Relaxed structures: Mn3Co6Ga2Si

Biaxial strain was applied to Mn3Co6Ga2Si in the (001) plane. Positive strain is tensile. Indices refer to the conventional cell of the ordered crystal (I4/mmm). The atoms and the rest of the lattice relaxed, so that the only stress is the imposed one.

Mn3Co6Ga2Si (I4/mmm), -1% biaxial strain in the (001) plane, spin-polarized, relaxed in PBEsol (VASP):
{"group": "I4/mmm", "cell": {"a": 3.917, "c": 17.113}, "sites": [["Co", "4d", 0, 0.5, 0.25], ["Co", "8g", 0, 0.5, 0.0792], ["Ga", "4e", 0, 0, 0.3345], ["Mn", "2b", 0, 0, 0.5], ["Mn", "4e", 0, 0, 0.1663], ["Si", "2a", 0, 0, 0]]}

Mn3Co6Ga2Si (I4/mmm), -0.5% biaxial strain in the (001) plane, spin-polarized, relaxed in PBEsol (VASP):
{"group": "I4/mmm", "cell": {"a": 3.937, "c": 16.999}, "sites": [["Co", "4d", 0, 0.5, 0.25], ["Co", "8g", 0, 0.5, 0.0793], ["Ga", "4e", 0, 0, 0.3344], ["Mn", "2b", 0, 0, 0.5], ["Mn", "4e", 0, 0, 0.1663], ["Si", "2a", 0, 0, 0]]}

Mn3Co6Ga2Si (I4/mmm), +0.5% biaxial strain in the (001) plane, spin-polarized, relaxed in PBEsol (VASP):
{"group": "I4/mmm", "cell": {"a": 3.976, "c": 16.785}, "sites": [["Co", "4d", 0, 0.5, 0.25], ["Co", "8g", 0, 0.5, 0.0795], ["Ga", "4e", 0, 0, 0.3342], ["Mn", "2b", 0, 0, 0.5], ["Mn", "4e", 0, 0, 0.1664], ["Si", "2a", 0, 0, 0]]}

Mn3Co6Ga2Si (I4/mmm), +1% biaxial strain in the (001) plane, spin-polarized, relaxed in PBEsol (VASP):
{"group": "I4/mmm", "cell": {"a": 3.996, "c": 16.682}, "sites": [["Co", "4d", 0, 0.5, 0.25], ["Co", "8g", 0, 0.5, 0.0796], ["Ga", "4e", 0, 0, 0.3341], ["Mn", "2b", 0, 0, 0.5], ["Mn", "4e", 0, 0, 0.1663], ["Si", "2a", 0, 0, 0]]}

Mn3Co6Ga2Si (I4/mmm), +1% biaxial strain in the (001) plane, other dimensions held, spin-polarized, relaxed in PBEsol (VASP):
{"group": "I4/mmm", "cell": {"a": 3.996, "c": 16.891}, "sites": [["Co", "4d", 0, 0.5, 0.25], ["Co", "8g", 0, 0.5, 0.0794], ["Ga", "4e", 0, 0, 0.3343], ["Mn", "2b", 0, 0, 0.5], ["Mn", "4e", 0, 0, 0.1663], ["Si", "2a", 0, 0, 0]]}
